Relaxed structures: LiCoO2

In LiCoO2, one Co atom in 7 was replaced by Zn, Ge or Pb. All runs used one cell of 28 atoms, in which the atoms and the lattice relaxed.

Zn substituting for Co in LiCoO2 (R-3m), 1 in 7, spin-polarized, relaxed in PBEsol (VASP):
{"group": "R-3", "cell": {"a": 7.499, "c": 13.902}, "sites": [["Co", "18f", 0.0468, 0.2369, 0.6673], ["Li", "3b", 0, 0, 0.5], ["Li", "18f", 0.0475, 0.237, 0.1652], ["O", "6c", 0, 0, 0.262], ["O", "18f", 0.0466, 0.2364, 0.404], ["O", "18f", 0.0501, 0.2564, 0.9238], ["Zn", "3a", 0, 0, 0]]}

Ge substituting for Co in LiCoO2 (R-3m), 1 in 7, spin-polarized, relaxed in PBEsol (VASP):
{"group": "R-3", "cell": {"a": 7.505, "c": 13.906}, "sites": [["Co", "18f", 0.0463, 0.81, 0.1669], ["Ge", "3b", 0, 0, 0.5], ["Li", "3a", 0, 0, 0], ["Li", "18f", 0.0489, 0.8049, 0.6707], ["O", "6c", 0, 0, 0.2388], ["O", "18f", 0.0464, 0.8091, 0.905], ["O", "18f", 0.0464, 0.8124, 0.426]]}

Pb substituting for Co in LiCoO2 (R-3m), 1 in 7, spin-polarized, relaxed in PBEsol (VASP):
{"group": "R-3", "cell": {"a": 7.689, "c": 14.038}, "sites": [["Co", "18f", 0.0421, 0.8123, 0.168], ["Li", "3a", 0, 0, 0], ["Li", "18f", 0.0658, 0.8115, 0.6718], ["O", "6c", 0, 0, 0.2395], ["O", "18f", 0.0453, 0.8105, 0.9036], ["O", "18f", 0.0499, 0.7843, 0.4234], ["Pb", "3b", 0, 0, 0.5]]}
